Computed properties of InAlBP3 (Cm)

This crystal was derived from InAlBAs3 (Cm; itself made from AlAs by substitution) by replacing As by P.

r2SCAN: meta-GGA DFT (our DFT code), gave the structure
G0W0@PBEsol: many-body GW (VASP), at the r2SCAN geometry

Computing times, on virtual CPUs of a shared AMD EPYC server
Method | k-points | One run
r2SCAN (our DFT code) | 10×8×10 | 2.1 min on 1 CPU
MS-B86bl (VASP) | 10×8×10 | not given
r2SCAN+D3(BJ)-ATM (our DFT code) | 10×8×10 | 85 s on 1 CPU
HSE06 (our DFT code) | 6×4×6 | 45 s on 2 CPUs
r2SCAN0 (our DFT code) | 6×4×6 | 88 s on 2 CPUs
G0W0@PBEsol (VASP) | 4×3×4 | not given
evGW0@r2SCAN (VASP) | 3×2×3 | not given
RPA@r2SCAN (VASP) | n/a | not given
One run is the wall time to compute the 6-atom cell from scratch, at fixed geometry with those k-points, plus any analysis of its bands, orbitals and charges, which differs between methods. The RPA's time for a cell covers about twenty starts of its program, on the primitive cell and several k-meshes, which count as one run.

The G0W0@PBEsol gap is rough, as its basis and k-mesh aren't fully converged. The formation energy's elemental references include orthorhombic P. For the thermal conductivity, force constants were fitted to randomly displaced supercells, with k-meshes of their own, for the phonons' Boltzmann equation with three-phonon, four-phonon and isotope scattering. The crystal is perfect, ordered and at its 0 K volume, and conduction and scattering by electrons are left out. With r2SCAN or PBEsol, half of about 90 measured crystals came within a fifth and nine in ten within a factor of 2, not counting the softest and most anharmonic, for which no value is given. A random alloy can conduct several times less than an ordered one, and tens of times less if its masses differ widely. A learned potential lacks long-range dipole forces, and is typically 10 to 25% from DFT.

data_InAlBP3
_symmetry_space_group_name_H-M 'Cm'
_symmetry_Int_Tables_number 8
_cell_length_a 12.447
_cell_length_b 3.683
_cell_length_c 5.424
_cell_angle_alpha 90
_cell_angle_beta 115.72
_cell_angle_gamma 90
loop_
_atom_site_label
_atom_site_fract_x
_atom_site_fract_y
_atom_site_fract_z
B1 0.9982 0 0.9895
Al1 0.3391 0 0.3392
P1 0.4897 0 0.1813
P2 0.8599 0 0.6237
P3 0.1507 0 0.9588
In1 0.6624 0 0.6575

Method | Band gap (eV) | Formation energy (eV/atom) | Volume per atom (Å³) | Mean lattice thermal conductivity at 300 K (W/(m K))
r2SCAN | 0.87 | −0.331 | 18.67 | 26.7
G0W0@PBEsol | 1.27 | n/a | n/a | n/a

In r2SCAN the gap is indirect; the valence edge is mainly P p. The self-consistent evGW0@r2SCAN in the program VASP gives a band gap of 1.53 eV. r2SCAN0 typically makes a semiconductor's gap 0.7 eV too wide. The hybrid r2SCAN0 in our DFT code disagrees on the band gap, giving 2.09 eV. PBEsol in our DFT code disagrees on the band gap, giving 0.47 eV. The cohesive energies that follow leave out zero-point motion and spin-orbit coupling. Auxiliary-field quantum Monte Carlo (AFQMC, in our DFT code with VASP) gives a cohesive energy of 4.14 ± 0.08 eV/atom at the r2SCAN geometry, while PBEsol gives 4.38, r2SCAN gives 4.06, Hartree-Fock gives 2.37 and the RPA on Hartree-Fock's orbitals gives 3.75.

At 0 K, r2SCAN finds no imaginary vibration at the zone centre. The RPA's numerical error is about 5 meV per atom in a crystal with a clear gap and 15 in one without, or at times three times that, so it doesn't resolve smaller differences. In RPA@r2SCAN (VASP), at the r2SCAN geometry, this crystal's formation energy from the elements is −0.351 eV/atom.